Relaxed structures from a DFT study of interstitial As in BP (F-43m)

They can include metastable forms and reference structures, such as a clean host or a free molecule. Learned potentials proposed many of the starting structures, and made any amorphous part.

A periodic cell (AsB64P64, net moment 1 μB), relaxed in r2SCAN with forces of up to 0.12 eV/Å left:
129
Lattice="-9.0723 0 9.0723 0 9.0723 9.0723 -9.0723 9.0723 0" pbc="T T T"
B -0.082 0.013 0.071
B -11.313 9.074 2.245
B -2.282 4.533 2.255
B -9.065 6.803 2.265
B -4.541 6.802 2.264
P -3.398 3.409 3.397
P -5.67 5.67 3.401
P -7.931 7.94 3.398
P -10.182 10.217 3.387
B -4.275 0.122 4.368
B -2.193 2.329 4.506
B -9.061 4.525 4.54
B -4.539 4.531 4.532
B -0.06 4.483 4.516
B -11.299 6.799 4.523
B -6.801 6.801 4.536
B -2.285 6.798 4.532
B -9.056 9.077 4.53
B -4.541 9.073 4.535
B -6.799 2.244 4.559
P -12.345 10.319 5.636
P -5.667 3.4 5.67
P -7.929 5.666 5.672
P -3.411 5.666 5.671
P -10.175 7.942 5.668
P -5.67 7.939 5.671
P -7.929 10.212 5.67
P -10.204 12.478 5.671
P -13.686 8.427 6.007
B -4.521 2.27 6.781
B -11.315 4.52 6.806
B -6.801 4.527 6.806
B -2.28 4.526 6.805
B -9.057 6.799 6.809
B -4.54 6.799 6.806
B -0.053 6.789 6.814
B -11.272 9.086 6.816
B -6.8 9.073 6.806
B -2.285 9.074 6.81
B -4.541 11.346 6.805
B -9.056 11.351 6.804
B -13.358 6.724 6.884
B -7.117 0.131 6.985
P -7.932 3.392 7.939
P -10.184 5.663 7.947
P -5.67 5.665 7.941
P -7.928 7.939 7.942
P -3.412 7.938 7.943
P -14.737 10.168 7.901
P -10.17 10.223 7.949
P -5.671 10.212 7.941
P -12.481 12.47 7.939
P -7.93 12.486 7.939
P -10.238 14.734 7.948
P -12.353 7.918 8.029
B -9.059 4.523 9.071
B -11.277 6.785 9.129
B -6.799 6.799 9.076
B -2.284 6.802 9.085
B -13.596 9.048 9.073
B -9.053 9.071 9.085
B -4.54 9.073 9.076
B -15.863 11.32 9.064
B -11.337 11.337 9.071
B -6.799 11.345 9.076
B -2.289 11.352 9.073
B -13.612 13.599 9.077
B -9.075 13.61 9.071
P -10.208 3.403 10.202
P -12.475 5.675 10.204
P -7.937 5.667 10.204
P -14.745 7.94 10.204
P -10.193 7.945 10.218
P -5.668 7.937 10.21
P -17.011 10.207 10.203
P -12.479 10.206 10.202
P -7.925 10.21 10.219
P -3.405 10.209 10.208
P -14.75 12.463 10.198
P -10.205 12.475 10.207
P -5.665 12.486 10.203
P -12.483 14.738 10.214
P -7.936 14.744 10.204
P -10.226 17.011 10.226
B -9.059 2.268 11.327
B -9.102 6.795 11.317
B -15.875 9.072 11.337
B -11.347 9.07 11.338
B -13.61 11.339 11.337
B -9.072 11.336 11.346
B -4.542 11.342 11.34
B -15.871 13.596 11.332
B -11.336 13.607 11.343
B -6.803 13.604 11.341
B -13.605 15.884 11.347
B -6.798 9.054 11.355
P -8.007 7.936 12.422
P -12.392 17.008 12.414
P -10.231 5.664 12.464
P -12.484 7.94 12.471
P -14.744 10.209 12.471
P -10.226 10.213 12.471
P -5.652 10.192 12.488
P -17.015 12.47 12.469
P -12.479 12.481 12.472
P -7.928 12.462 12.48
P -14.742 14.735 12.463
P -10.181 14.736 12.469
B -7.036 6.623 13.428
B -9.109 9.07 13.604
B -15.873 11.342 13.605
B -11.35 11.346 13.613
B -13.606 13.615 13.618
P -10.236 7.936 14.745
P -12.484 10.212 14.744
P -8.026 10.252 14.746
P -14.744 12.48 14.739
P -10.212 12.481 14.746
P -17.125 14.646 14.707
P -12.403 14.709 14.729
As -15.594 16.723 14.975
B -9.115 11.368 15.884
B -15.888 13.613 15.852
P -10.237 10.217 17.024
P -12.483 12.49 17.006
P -14.75 14.785 16.973
P -17.161 17.033 17.122
B -13.621 13.627 18.131
B -15.898 15.9 18.141

A periodic cell (AsB64P64, charge -1), relaxed in r2SCAN:
129
Lattice="-9.0723 0 9.0723 0 9.0723 9.0723 -9.0723 9.0723 0" pbc="T T T"
B -4.553 4.552 -0.001
B -6.81 4.546 2.27
B -2.352 4.611 2.284
B -9.072 6.822 2.255
B -0.331 2.413 2.433
P -3.433 3.418 3.414
P -5.674 5.682 3.402
P -7.929 7.969 3.375
P -10.31 10.21 3.464
B -4.547 0.003 4.545
B -6.808 2.272 4.544
B -9.069 4.545 4.545
B -4.557 4.543 4.547
B -11.343 6.809 4.534
B -6.816 6.82 4.53
B -9.079 9.094 4.519
B -6.796 11.316 4.529
B -2.319 2.272 4.573
B -4.478 9.062 4.585
P -5.677 3.405 5.682
P -7.927 5.671 5.677
P -3.404 5.673 5.67
P -10.198 7.941 5.659
P -5.666 7.942 5.67
P -12.48 10.214 5.674
P -7.939 10.208 5.663
P -10.204 12.475 5.658
B -11.341 4.535 6.808
B -6.816 4.527 6.822
B -2.253 4.541 6.793
B -13.604 6.807 6.804
B -9.072 6.802 6.801
B -4.553 6.799 6.803
B -15.871 9.088 6.819
B -11.331 9.076 6.794
B -6.81 9.072 6.799
B -2.33 9.059 6.754
B -13.572 11.345 6.776
B -9.071 11.344 6.796
P -10.196 5.66 7.943
P -5.669 5.67 7.938
P -12.447 7.931 7.931
P -7.938 7.935 7.935
P -3.425 7.931 7.93
P -14.643 10.2 7.885
P -10.199 10.209 7.932
P -5.679 10.208 7.931
P -12.451 12.49 7.928
P -7.94 12.48 7.931
P -10.208 14.75 7.936
P -7.925 3.348 7.995
B -0.233 8.892 8.934
B -15.556 11.432 8.967
B -9.085 4.524 9.102
B -4.465 4.606 9.057
B -15.876 6.817 9.079
B -11.331 6.798 9.071
B -6.809 6.801 9.071
B -2.299 6.788 9.073
B -13.564 9.06 9.063
B -9.069 9.073 9.069
B -4.553 9.072 9.069
B -11.325 11.348 9.066
B -6.809 11.346 9.068
B -2.328 11.353 9.062
B -9.069 13.617 9.068
As -8.847 1.468 9.852
P -10.35 3.503 10.244
P -12.497 5.694 10.207
P -7.938 5.665 10.207
P -14.674 7.893 10.201
P -10.199 7.934 10.206
P -5.678 7.934 10.206
P -12.445 10.209 10.206
P -7.938 10.209 10.206
P -3.432 10.21 10.206
P -10.197 12.482 10.205
P -5.681 12.483 10.206
P -14.603 12.567 10.179
P -12.459 14.761 10.205
P -7.939 14.752 10.204
P -10.276 16.958 10.203
P -15.993 10.557 10.604
B -6.791 4.525 11.312
B -13.587 6.793 11.338
B -9.069 6.801 11.341
B -4.545 6.799 11.341
B -11.325 9.071 11.344
B -6.808 9.073 11.343
B -2.308 9.066 11.345
B -9.068 11.346 11.343
B -4.554 11.348 11.345
B -11.323 13.627 11.34
B -15.646 8.943 11.436
B -13.542 11.355 11.353
P -17.016 12.425 12.427
P -10.21 5.67 12.472
P -12.456 7.933 12.481
P -7.939 7.935 12.478
P -10.198 10.208 12.48
P -5.679 10.21 12.481
P -12.437 12.485 12.485
P -7.938 12.481 12.481
P -14.751 14.732 12.469
P -10.193 14.756 12.477
P -12.498 17.006 12.479
P -14.634 10.177 12.556
B -11.329 6.799 13.607
B -9.068 9.071 13.613
B -11.324 11.345 13.622
B -18.134 13.596 13.589
B -13.605 13.607 13.604
B -15.877 15.872 13.61
P -10.214 7.938 14.739
P -12.475 10.21 14.742
P -7.938 10.206 14.749
P -14.754 12.473 14.73
P -17.023 14.737 14.73
P -12.473 14.742 14.742
P -10.191 12.473 14.757
P -14.75 17.011 14.751
B -9.065 6.806 15.87
B -13.622 11.345 15.865
B -9.077 11.315 15.888
B -15.88 13.615 15.866
P -10.315 10.167 16.924
P -12.507 12.484 17.002
P -14.753 14.753 17.005
P -17.019 17.016 17.018

A periodic cell (AsB64P64, charge +1), relaxed in r2SCAN:
129
Lattice="-9.0723 0 9.0723 0 9.0723 9.0723 -9.0723 9.0723 0" pbc="T T T"
B -0.031 0.007 0.024
B -4.53 4.509 0.022
B -6.808 6.803 0.016
B -2.255 0.006 2.253
B -4.532 2.281 2.255
B -6.802 4.536 2.27
B -9.072 6.807 2.27
P -3.395 3.422 3.383
P -5.669 5.674 3.397
P -7.933 7.939 3.397
P -10.186 10.214 3.383
B -4.351 0.181 4.395
B -6.792 2.275 4.535
B -2.196 2.342 4.488
B -9.07 4.538 4.54
B -4.531 4.546 4.525
B -0.078 4.46 4.485
B -11.332 6.817 4.535
B -6.802 6.807 4.533
B -2.275 6.801 4.525
B -9.062 9.079 4.525
P -12.33 10.35 5.625
P -5.662 3.42 5.663
P -7.934 5.673 5.668
P -3.404 5.674 5.666
P -10.187 7.947 5.664
P -5.669 7.939 5.669
P -7.934 10.205 5.667
P -10.208 12.473 5.67
P -13.961 8.699 6.064
B -9.076 2.272 6.807
B -4.508 2.319 6.794
B -11.338 4.535 6.808
B -6.8 4.542 6.802
B -2.269 4.542 6.798
B -9.066 6.808 6.803
B -4.536 6.806 6.803
B -0.042 6.784 6.793
B -11.29 9.101 6.797
B -6.802 9.073 6.803
B -2.272 9.072 6.801
B -9.067 11.341 6.799
B -4.538 11.338 6.802
B -6.827 13.57 6.793
B -6.909 0.12 6.923
B -13.491 6.714 6.913
P -7.933 3.406 7.933
P -10.201 5.674 7.935
P -5.669 5.673 7.938
P -7.935 7.94 7.939
P -3.404 7.939 7.937
P -10.183 10.218 7.949
P -5.669 10.205 7.938
P -12.462 12.496 7.948
P -7.943 12.459 7.947
P -10.223 14.736 7.947
P -12.414 7.959 7.975
P -14.72 10.262 7.97
B -6.804 2.29 9.084
B -9.072 4.535 9.059
B -4.536 4.547 9.077
B -11.316 6.802 9.087
B -6.803 6.806 9.07
B -2.276 6.808 9.077
B -13.601 9.08 9.087
B -9.063 9.072 9.079
B -4.536 9.073 9.071
B -11.335 11.347 9.075
B -6.801 11.334 9.078
B -9.073 13.609 9.073
P -10.207 3.403 10.19
P -12.477 5.674 10.197
P -7.942 5.667 10.192
P -14.74 7.939 10.21
P -10.208 7.94 10.203
P -5.67 7.94 10.205
P -17.006 10.204 10.197
P -12.467 10.213 10.214
P -7.934 10.206 10.214
P -3.401 10.209 10.199
P -14.739 12.474 10.202
P -10.203 12.477 10.212
P -5.671 12.47 10.211
P -12.475 14.747 10.215
P -7.941 14.738 10.214
P -10.212 17.008 10.212
B -9.065 2.262 11.313
B -11.348 4.543 11.313
B -6.81 4.513 11.312
B -13.607 6.806 11.335
B -9.097 6.798 11.312
B -4.544 6.814 11.345
B -15.875 9.075 11.335
B -11.338 9.072 11.341
B -6.797 9.065 11.346
B -13.609 11.343 11.341
B -9.069 11.34 11.346
B -11.34 13.612 11.346
P -7.98 7.93 12.429
P -14.75 14.703 12.43
P -10.228 5.662 12.452
P -12.476 7.939 12.47
P -14.741 10.204 12.47
P -10.208 10.207 12.474
P -5.663 10.233 12.453
P -17.018 12.453 12.452
P -12.475 12.474 12.475
P -7.937 12.477 12.476
P -10.203 14.744 12.476
P -12.444 17.017 12.451
B -7.014 6.596 13.4
B -13.609 9.072 13.606
B -9.077 9.061 13.605
B -15.88 11.335 13.598
B -11.341 11.342 13.612
B -13.621 13.606 13.606
P -10.222 7.933 14.736
P -12.476 10.205 14.74
P -7.95 10.222 14.725
P -14.748 12.46 14.737
P -10.206 12.476 14.744
P -17.155 14.598 14.682
P -12.459 14.732 14.725
As -15.457 16.31 15.113
P -10.212 10.204 17.008
P -12.477 12.47 17.009
P -14.748 14.688 17.053
P -17.071 17.007 17.058
B -11.341 11.34 18.135

A periodic cell (AsB64P64, net moment 1 μB), relaxed in r2SCAN with forces of up to 0.19 eV/Å left:
129
Lattice="-9.0723 0 9.0723 0 9.0723 9.0723 -9.0723 9.0723 0" pbc="T T T"
B -0.079 0.016 0.07
B -11.312 9.074 2.243
B -6.803 4.534 2.268
B -2.284 4.533 2.257
B -9.065 6.805 2.264
B -4.541 6.803 2.265
P -3.399 3.405 3.398
P -5.67 5.668 3.401
P -7.931 7.938 3.398
P -10.184 10.212 3.389
B -4.284 0.107 4.375
B -2.202 2.326 4.508
B -9.061 4.526 4.539
B -4.54 4.533 4.532
B -0.059 4.49 4.516
B -11.299 6.798 4.522
B -6.802 6.803 4.535
B -2.286 6.8 4.532
B -9.057 9.078 4.531
B -4.541 9.075 4.536
B -6.802 2.247 4.559
P -12.352 10.311 5.638
P -5.669 3.399 5.671
P -7.93 5.664 5.672
P -3.412 5.665 5.671
P -10.176 7.938 5.668
P -5.67 7.937 5.671
P -7.929 10.21 5.67
P -10.204 12.476 5.673
P -13.667 8.387 6.016
B -4.526 2.272 6.781
B -11.31 4.517 6.807
B -6.802 4.531 6.806
B -2.281 4.529 6.804
B -9.058 6.8 6.809
B -4.542 6.802 6.807
B -0.055 6.796 6.815
B -11.274 9.084 6.817
B -6.8 9.075 6.806
B -2.287 9.078 6.81
B -9.056 11.352 6.804
B -13.339 6.712 6.895
B -7.122 0.144 6.981
P -7.933 3.392 7.939
P -10.184 5.661 7.949
P -5.67 5.663 7.942
P -7.929 7.937 7.943
P -3.412 7.936 7.943
P -14.74 10.169 7.903
P -5.67 10.21 7.94
P -12.481 12.466 7.938
P -7.928 12.486 7.938
P -10.237 14.732 7.947
P -12.346 7.915 8.038
P -10.169 10.218 7.951
B -9.059 4.526 9.073
B -13.619 4.555 9.064
B -15.894 6.832 9.066
B -11.271 6.787 9.137
B -6.8 6.802 9.075
B -2.284 6.805 9.084
B -13.595 9.05 9.072
B -9.054 9.072 9.086
B -4.541 9.075 9.076
B -15.863 11.325 9.063
B -11.337 11.338 9.071
B -6.798 11.348 9.076
B -2.29 11.353 9.076
B -13.611 13.601 9.075
B -9.074 13.612 9.07
P -10.208 3.401 10.203
P -12.474 5.672 10.206
P -7.938 5.667 10.205
P -14.744 7.938 10.206
P -10.193 7.94 10.22
P -5.668 7.936 10.21
P -17.012 10.206 10.205
P -12.478 10.203 10.202
P -7.926 10.208 10.217
P -3.405 10.206 10.21
P -14.749 12.462 10.199
P -10.204 12.473 10.206
P -5.663 12.481 10.205
P -12.482 14.735 10.212
P -7.933 14.743 10.201
P -10.224 17.009 10.225
B -9.061 2.271 11.33
B -9.105 6.798 11.315
B -4.532 6.813 11.343
B -15.875 9.075 11.337
B -11.347 9.072 11.338
B -13.61 11.342 11.336
B -9.072 11.338 11.344
B -4.544 11.338 11.346
B -15.871 13.599 11.331
B -11.335 13.609 11.342
B -6.802 9.057 11.352
P -8.015 7.933 12.415
P -12.393 17.003 12.412
P -10.232 5.662 12.464
P -12.484 7.938 12.471
P -14.743 10.208 12.471
P -10.228 10.212 12.469
P -5.656 10.182 12.493
P -17.014 12.47 12.47
P -12.479 12.479 12.471
P -7.929 12.46 12.479
P -14.741 14.735 12.462
P -10.18 14.733 12.468
B -7.037 6.636 13.415
B -9.112 9.073 13.603
B -15.874 11.345 13.605
B -11.351 11.349 13.611
B -13.605 13.619 13.617
P -10.238 7.936 14.744
P -12.484 10.211 14.743
P -8.034 10.256 14.748
P -14.743 12.479 14.739
P -10.21 12.478 14.745
P -17.12 14.654 14.711
P -12.395 14.698 14.73
As -15.603 16.76 14.943
B -13.613 11.349 15.877
B -9.117 11.373 15.886
B -15.884 13.62 15.851
P -10.238 10.216 17.025
P -12.482 12.487 17.008
P -14.741 14.784 16.974
P -17.157 17.036 17.118

A periodic cell (AsB27P27, net moment 1 μB), relaxed in r2SCAN with forces of up to 0.17 eV/Å left:
55
Lattice="-6.8043 0 6.8043 0 6.8043 6.8043 -6.8043 6.8043 0" pbc="T T T"
B -2.33 4.574 2.265
B -0.232 2.411 2.373
B -4.396 6.699 2.372
P -3.446 3.424 3.392
P -5.695 5.692 3.377
P -8.003 7.95 3.396
B -2.292 2.287 4.522
B -4.58 4.555 4.53
B -6.824 6.834 4.51
B -2.312 6.756 4.512
B -4.552 9.066 4.527
P -7.947 5.684 5.636
P -3.436 5.667 5.649
P -10.187 7.945 5.626
P -5.69 7.951 5.649
P -7.943 10.222 5.641
P -5.689 3.391 5.673
B -0.237 6.608 6.629
B -11.123 9.203 6.723
B -6.83 4.559 6.801
B -2.248 4.577 6.78
B -9.073 6.816 6.785
B -4.563 6.812 6.784
B -6.823 9.083 6.788
B -2.344 9.092 6.775
B -4.572 11.362 6.794
As -6.569 1.499 7.372
P -8.054 3.496 7.931
P -10.213 5.67 7.899
P -5.683 5.679 7.914
P -7.941 7.948 7.923
P -3.448 7.954 7.911
P -5.698 10.222 7.916
P -10.109 10.297 7.905
P -7.995 12.459 7.917
P -11.575 8.305 8.392
B -4.536 4.549 9.043
B -2.308 6.819 9.049
B -6.816 6.805 9.06
B -9.048 9.089 9.074
B -4.567 9.092 9.063
B -6.818 11.367 9.052
P -7.953 5.667 10.177
P -5.695 7.952 10.184
P -12.479 10.195 10.162
P -7.932 10.228 10.189
P -10.233 12.49 10.188
P -10.144 7.915 10.263
B -6.799 4.524 11.303
B -4.569 6.827 11.338
B -6.834 9.064 11.325
B -9.091 11.352 11.323
P -8.07 7.905 12.354
P -10.251 10.228 12.44
P -12.507 12.47 12.436

A periodic cell (AsB27P27, charge +1), relaxed in HSE06:
55
Lattice="-6.8043 0 6.8043 0 6.8043 6.8043 -6.8043 6.8043 0" pbc="T T T"
B -2.129 0.135 2.136
B -2.294 4.519 2.282
B -4.554 6.779 2.282
P -3.422 3.393 3.412
P -5.68 5.651 3.412
P -7.857 8.019 3.385
P -9.463 6.408 3.797
B -2.277 2.278 4.55
B -0.049 4.504 4.546
B -4.569 9.024 4.545
B -8.98 4.422 4.649
B -4.556 4.516 4.559
B -6.793 6.796 4.55
B -2.292 6.781 4.559
B -4.655 0.093 4.653
P -5.689 3.384 5.683
P -3.424 5.648 5.685
P -7.918 5.66 5.709
P -5.682 7.912 5.692
P -10.218 7.958 5.708
P -7.965 10.194 5.692
B -6.832 4.522 6.817
B -9.093 6.784 6.833
B -4.549 6.772 6.834
B -11.358 9.043 6.818
B -2.297 9.044 6.83
B -6.825 9.052 6.823
B -9.105 11.327 6.834
B -4.558 11.32 6.834
B -6.836 13.578 6.831
P -7.978 3.394 7.93
P -10.227 5.65 7.949
P -5.726 5.656 7.919
P -12.484 7.898 7.93
P -3.434 7.937 7.941
P -10.221 10.151 7.92
P -7.94 12.443 7.94
P -7.958 7.919 7.952
P -5.691 10.185 7.951
B -4.751 4.323 8.877
B -6.834 2.239 9.007
B -6.831 6.776 9.096
B -9.101 9.046 9.096
B -4.554 9.058 9.097
B -6.818 11.323 9.096
P -7.972 5.647 10.216
P -10.23 7.905 10.216
P -5.705 7.932 10.203
P -12.611 10.071 10.175
P -7.945 10.173 10.202
As -10.949 11.74 10.581
B -6.828 9.05 11.373
P -7.967 7.911 12.49
P -10.228 10.142 12.521
P -12.543 12.454 12.525

A periodic cell (AsB27P27, net moment 1 μB), relaxed in HSE06:
55
Lattice="-6.8043 0 6.8043 0 6.8043 6.8043 -6.8043 6.8043 0" pbc="T T T"
B -2.074 0.18 2.093
B -2.299 4.513 2.283
B -4.56 6.776 2.282
P -3.424 3.381 3.413
P -5.691 5.65 3.413
P -7.815 8.062 3.387
P -9.325 6.473 3.731
B -2.274 2.274 4.548
B -4.564 4.509 4.557
B -6.792 6.801 4.553
B -2.298 6.778 4.558
B -4.566 9.032 4.555
B -6.853 11.309 4.558
B -9.039 4.39 4.659
P -5.697 3.373 5.68
P -7.943 5.646 5.687
P -3.43 5.643 5.684
P -10.227 7.911 5.668
P -5.677 7.913 5.697
P -7.97 10.194 5.695
B -6.841 4.523 6.811
B -9.1 6.773 6.825
B -4.548 6.772 6.836
B -11.35 9.025 6.802
B -6.831 9.047 6.827
B -2.308 9.037 6.841
B -9.106 11.327 6.834
B -4.575 11.307 6.843
B -6.849 13.573 6.841
P -7.974 3.392 7.931
P -10.235 5.642 7.947
P -5.728 5.647 7.915
P -12.484 7.903 7.928
P -7.971 7.908 7.946
P -3.426 7.93 7.94
P -10.232 10.15 7.915
P -7.94 12.45 7.933
P -5.701 10.174 7.969
B -4.72 4.359 8.903
B -6.795 2.276 9.016
B -6.839 6.77 9.09
B -9.109 9.042 9.091
B -4.556 9.034 9.109
B -6.839 11.322 9.105
P -7.975 5.641 10.218
P -10.237 7.906 10.218
P -5.715 7.907 10.217
P -12.565 10.119 10.189
P -7.973 10.17 10.214
As -10.87 11.856 10.56
B -6.84 9.044 11.364
B -4.714 6.832 11.476
P -7.974 7.908 12.497
P -10.232 10.124 12.541
P -12.578 12.451 12.553

A periodic cell (AsB27P27, charge -1), relaxed in HSE06:
55
Lattice="-6.8043 0 6.8043 0 6.8043 6.8043 -6.8043 6.8043 0" pbc="T T T"
B -2.35 4.585 2.255
B -0.321 2.393 2.385
P -3.455 3.422 3.389
P -5.692 5.71 3.355
P -8.046 7.946 3.408
B -2.308 2.269 4.517
B -4.597 4.547 4.531
B -6.845 6.822 4.501
B -2.311 6.768 4.519
B -4.566 9.05 4.51
P -7.945 5.659 5.639
P -3.439 5.665 5.64
P -10.169 7.925 5.603
P -5.704 7.938 5.638
P -7.952 10.213 5.627
P -5.685 3.352 5.704
B -0.212 6.625 6.651
B -11.056 9.176 6.683
B -6.837 4.527 6.815
B -2.243 4.578 6.767
B -9.077 6.793 6.775
B -4.575 6.801 6.78
B -6.83 9.076 6.781
B -2.346 9.084 6.779
B -4.577 11.35 6.784
As -6.578 1.479 7.508
P -10.23 5.661 7.898
P -5.693 5.664 7.912
P -7.95 7.937 7.911
P -3.456 7.942 7.908
P -5.704 10.215 7.912
P -10.095 10.295 7.889
P -7.995 12.457 7.908
P -8.085 3.494 7.951
P -11.489 8.363 8.324
B -4.548 4.521 9.029
B -11.2 6.723 9.128
B -6.825 6.797 9.058
B -2.324 6.802 9.051
B -9.044 9.082 9.071
B -4.576 9.081 9.062
B -6.823 11.364 9.051
P -12.502 10.146 10.121
P -7.964 5.66 10.178
P -10.155 7.906 10.25
P -5.701 7.938 10.188
P -7.924 10.213 10.195
P -10.248 12.464 10.178
B -6.796 4.502 11.289
B -4.565 6.81 11.331
B -6.829 9.047 11.345
B -9.097 11.334 11.32
P -8.051 7.899 12.386
P -10.263 10.207 12.432
P -12.515 12.461 12.429

A periodic cell (AsB27P27, charge -3), relaxed in HSE06:
55
Lattice="-6.8043 0 6.8043 0 6.8043 6.8043 -6.8043 6.8043 0" pbc="T T T"
B -2.198 2.169 0.147
B -4.608 4.594 0.221
B -0.026 2.22 2.243
B -2.264 4.532 2.292
B -4.554 6.8 2.28
P -3.409 3.383 3.389
P -5.693 5.668 3.369
P -7.936 7.906 3.362
B -8.825 4.778 4.15
B -4.727 8.86 4.317
B -4.551 4.529 4.518
B -9.068 9.047 4.519
B -6.779 11.292 4.512
B -6.827 6.772 4.556
P -5.686 3.387 5.637
P -7.977 5.626 5.632
P -3.405 5.667 5.636
P -10.21 7.918 5.639
P -5.689 7.918 5.629
P -7.935 10.19 5.636
P -9.797 3.775 6.514
B -4.542 2.253 6.782
B -6.829 4.496 6.786
B -2.268 4.526 6.78
B -9.106 6.773 6.795
B -4.54 6.8 6.777
B -6.8 9.067 6.787
P -5.678 5.646 7.88
P -12.487 7.908 7.895
P -7.954 7.928 7.893
P -3.405 7.916 7.91
P -10.215 10.189 7.883
P -5.696 10.19 7.943
P -7.916 12.481 7.871
P -7.897 3.348 7.978
P -10.242 5.725 8.009
B -4.539 4.512 9.031
B -6.809 6.787 9.044
B -2.25 6.85 8.98
B -6.778 11.333 9.018
B -9.093 9.066 9.05
B -4.546 9.051 9.065
P -10.158 12.569 10.031
P -10.246 7.896 10.136
P -12.558 10.128 10.086
P -7.891 10.224 10.073
P -7.928 5.662 10.204
P -5.677 7.921 10.186
B -9.094 6.818 11.325
B -6.832 9.088 11.308
B -11.308 13.578 11.3
As -10.449 10.463 11.373
P -7.964 7.963 12.44
P -12.391 12.389 12.427
B -6.783 6.772 13.536

A periodic cell (AsB27P27, charge -2, net moment 1 μB), relaxed in HSE06:
55
Lattice="-6.8043 0 6.8043 0 6.8043 6.8043 -6.8043 6.8043 0" pbc="T T T"
B -2.196 2.168 0.133
B -4.622 4.614 0.257
B -0.026 2.218 2.236
B -2.259 4.535 2.296
B -4.548 6.817 2.284
P -3.406 3.385 3.384
P -5.685 5.665 3.374
P -7.941 7.914 3.364
B -4.687 8.88 4.309
B -4.545 4.526 4.515
B -6.825 6.774 4.544
B -9.071 9.051 4.516
B -6.785 11.296 4.511
P -5.68 3.385 5.63
P -7.983 5.611 5.625
P -3.401 5.665 5.629
P -10.208 7.918 5.634
P -5.681 7.918 5.618
P -7.935 10.191 5.631
P -9.793 3.793 6.569
B -4.543 2.25 6.773
B -6.822 4.497 6.778
B -2.264 4.528 6.772
B -9.1 6.773 6.788
B -4.535 6.799 6.767
B -6.794 9.067 6.777
P -5.679 5.651 7.867
P -12.483 7.912 7.892
P -7.939 7.917 7.879
P -3.409 7.915 7.906
P -10.212 10.192 7.876
P -7.918 12.478 7.873
P -7.89 3.356 7.976
P -10.238 5.738 8.024
P -5.701 10.185 7.954
B -4.545 4.522 9.008
B -6.802 6.783 9.04
B -2.248 6.85 8.982
B -9.076 9.056 9.02
B -6.787 11.329 9.024
B -4.543 9.049 9.065
P -10.166 12.561 10.031
P -10.217 7.902 10.135
P -12.561 10.14 10.078
P -7.89 10.198 10.073
P -7.921 5.662 10.201
P -5.671 7.912 10.182
B -8.895 11.484 10.979
B -9.081 6.813 11.321
B -6.821 9.075 11.302
B -11.308 13.579 11.3
As -10.56 10.53 11.464
P -7.956 7.957 12.439
P -12.401 12.398 12.437
B -6.784 6.777 13.541

A periodic cell (AsB27P27, charge +1), relaxed in DD-RSH-CAM:
55
Lattice="-6.8043 0 6.8043 0 6.8043 6.8043 -6.8043 6.8043 0" pbc="T T T"
B -2.131 0.133 2.135
B -2.294 4.519 2.283
B -4.554 6.778 2.282
P -3.422 3.393 3.412
P -5.68 5.65 3.411
P -7.858 8.019 3.385
P -9.458 6.412 3.804
B -2.277 2.279 4.55
B -0.049 4.505 4.546
B -4.568 9.025 4.545
B -8.979 4.42 4.649
B -4.557 4.516 4.559
B -6.793 6.796 4.55
B -2.292 6.781 4.559
B -4.656 0.094 4.653
P -5.689 3.384 5.683
P -3.424 5.648 5.684
P -7.919 5.661 5.708
P -5.682 7.913 5.691
P -10.217 7.957 5.707
P -7.965 10.194 5.691
B -6.833 4.522 6.817
B -9.093 6.784 6.834
B -4.549 6.772 6.834
B -11.358 9.042 6.818
B -2.298 9.045 6.831
B -6.825 9.052 6.822
B -9.105 11.327 6.834
B -4.558 11.32 6.835
B -6.836 13.577 6.832
P -7.978 3.395 7.93
P -10.227 5.65 7.948
P -5.726 5.657 7.918
P -12.484 7.898 7.93
P -3.435 7.936 7.941
P -10.219 10.15 7.92
P -7.94 12.442 7.939
P -7.958 7.919 7.951
P -5.692 10.185 7.95
B -4.75 4.324 8.874
B -6.834 2.239 9.007
B -6.831 6.776 9.096
B -9.101 9.046 9.096
B -4.554 9.058 9.097
B -6.818 11.322 9.096
P -7.972 5.648 10.215
P -10.229 7.905 10.215
P -5.705 7.932 10.202
P -12.609 10.072 10.175
P -7.944 10.172 10.201
As -10.951 11.738 10.585
B -6.828 9.05 11.374
P -7.967 7.911 12.49
P -10.229 10.142 12.52
P -12.543 12.454 12.524

A periodic cell (AsB27P27, net moment 1 μB), relaxed in DD-RSH-CAM:
55
Lattice="-6.8043 0 6.8043 0 6.8043 6.8043 -6.8043 6.8043 0" pbc="T T T"
B -2.079 0.175 2.096
B -2.299 4.513 2.283
B -4.56 6.775 2.283
P -3.424 3.381 3.413
P -5.691 5.649 3.412
P -7.817 8.06 3.388
P -9.325 6.475 3.741
B -2.275 2.274 4.549
B -4.564 4.509 4.557
B -6.793 6.801 4.553
B -2.297 6.778 4.559
B -4.566 9.032 4.555
B -6.852 11.31 4.557
B -9.035 4.391 4.658
P -5.697 3.373 5.68
P -7.942 5.647 5.687
P -3.43 5.643 5.683
P -10.226 7.912 5.669
P -5.676 7.914 5.696
P -7.969 10.194 5.694
B -6.842 4.523 6.811
B -9.1 6.773 6.826
B -4.548 6.772 6.835
B -11.35 9.024 6.803
B -6.83 9.047 6.827
B -2.309 9.037 6.841
B -9.106 11.327 6.834
B -4.574 11.308 6.843
B -6.849 13.572 6.842
P -7.975 3.392 7.931
P -10.235 5.643 7.947
P -5.729 5.648 7.913
P -12.484 7.902 7.928
P -7.97 7.909 7.945
P -3.428 7.929 7.94
P -10.231 10.15 7.913
P -7.941 12.449 7.933
P -5.701 10.174 7.968
B -4.719 4.359 8.898
B -6.796 2.275 9.016
B -6.838 6.77 9.09
B -9.108 9.043 9.091
B -4.556 9.034 9.109
B -6.839 11.321 9.105
P -7.974 5.642 10.217
P -10.237 7.906 10.217
P -5.714 7.908 10.216
P -12.564 10.119 10.188
P -7.972 10.17 10.213
As -10.874 11.851 10.563
B -6.84 9.044 11.365
B -4.712 6.836 11.475
P -7.974 7.908 12.497
P -10.232 10.126 12.539
P -12.576 12.451 12.551
